Relaxed structures: NiWO4

In NiWO4, every O atom was replaced by S or Se. Each began in the structure of NiWO4, and the atoms and the lattice relaxed within its symmetry.

NiWO4 (P2/c), spin-polarized, not the ground state, relaxed in r2SCAN:
{"group": "P2/c", "cell": {"a": 4.583, "b": 5.661, "c": 4.903, "beta": 90.16}, "sites": [["Ni", "2e", 0, 0.1565, 0.75], ["O", "4g", 0.241, 0.1219, 0.4047], ["O", "4g", 0.2792, 0.3912, 0.931], ["W", "2f", 0.5, 0.3199, 0.25]]}

NiWO4 (P2/c), spin-polarized, not the ground state, relaxed in HISS:
{"group": "P2/c", "cell": {"a": 4.6, "b": 5.646, "c": 4.888, "beta": 90.05}, "sites": [["Ni", "2e", 0, 0.1598, 0.75], ["O", "4g", 0.2435, 0.1246, 0.0987], ["O", "4g", 0.2832, 0.392, 0.5671], ["W", "2f", 0.5, 0.3203, 0.25]]}

NiWS4 (P2/c), unstable to distortion according to a learned potential, relaxed in PBEsol:
{"group": "P2/c", "cell": {"a": 5.081, "b": 6.522, "c": 5.723, "beta": 91.5}, "sites": [["Ni", "2e", 0, 0.1298, 0.75], ["S", "4g", 0.2098, 0.3841, 0.5682], ["S", "4g", 0.2656, 0.1057, 0.0706], ["W", "2f", 0.5, 0.3828, 0.25]]}

NiWS4 (P2/c), unstable to distortion according to a learned potential, relaxed in HISS:
{"group": "P2/c", "cell": {"a": 5.174, "b": 6.512, "c": 5.712, "beta": 91.26}, "sites": [["Ni", "2e", 0, 0.1267, 0.75], ["S", "4g", 0.2238, 0.38, 0.5735], ["S", "4g", 0.2532, 0.1074, 0.0776], ["W", "2f", 0.5, 0.3811, 0.25]]}

NiWSe4 (P2/c), unstable to distortion according to a learned potential, relaxed in PBEsol:
{"group": "P2/c", "cell": {"a": 5.373, "b": 6.873, "c": 6.0, "beta": 91.77}, "sites": [["Ni", "2e", 0, 0.1235, 0.75], ["Se", "4g", 0.2068, 0.3815, 0.5652], ["Se", "4g", 0.2743, 0.1037, 0.0679], ["W", "2f", 0.5, 0.3907, 0.25]]}

NiWSe4 (P2/c), unstable to distortion according to a learned potential, relaxed in HISS:
{"group": "P2/c", "cell": {"a": 5.458, "b": 6.867, "c": 5.959, "beta": 91.7}, "sites": [["Ni", "2e", 0, 0.1239, 0.75], ["Se", "4g", 0.2156, 0.3817, 0.5691], ["Se", "4g", 0.2645, 0.103, 0.0731], ["W", "2f", 0.5, 0.3906, 0.25]]}
